Relaxed structures: Si3N4

One point defect at a time was put into Si3N4: N vacancy; H interstitial. The perfect cell has 28 atoms. Its lattice was held, and the atoms relaxed.

A neutral N vacancy in Si3N4 (I-43d), 28-atom cell, spin-polarized, relaxed in PBEsol (VASP):
{"group": "R3", "cell": {"a": 9.131, "c": 11.183}, "sites": [["N", "3a", 0, 0, 0.0378], ["N", "3a", 0, 0, 0.5238], ["N", "3a", 0, 0, 0.7827], ["N", "9b", 0.1455, 0.791, 0.5734], ["N", "9b", 0.1456, 0.3563, 0.3231], ["N", "9b", 0.1467, 0.355, 0.8228], ["N", "9b", 0.1484, 0.792, 0.0725], ["Si", "9b", 0.1646, 0.7066, 0.7091], ["Si", "9b", 0.1659, 0.4581, 0.4593], ["Si", "9b", 0.1661, 0.7083, 0.208], ["Si", "9b", 0.1715, 0.4662, 0.9567]]}

A neutral H interstitial in Si3N4 (I-43d), 28-atom cell, relaxed in PBEsol (VASP):
{"group": "R3", "cell": {"a": 9.131, "c": 11.183}, "sites": [["H", "3a", 0, 0, 0.6785], ["N", "3a", 0, 0, 0.028], ["N", "3a", 0, 0, 0.2853], ["N", "3a", 0, 0, 0.5386], ["N", "3a", 0, 0, 0.7764], ["N", "9b", 0.1456, 0.7934, 0.5778], ["N", "9b", 0.1466, 0.7942, 0.0764], ["N", "9b", 0.1469, 0.3538, 0.3271], ["N", "9b", 0.1479, 0.355, 0.8277], ["Si", "9b", 0.1588, 0.4491, 0.4641], ["Si", "9b", 0.1645, 0.71, 0.2103], ["Si", "9b", 0.167, 0.4591, 0.9626], ["Si", "9b", 0.1671, 0.7082, 0.7118]]}
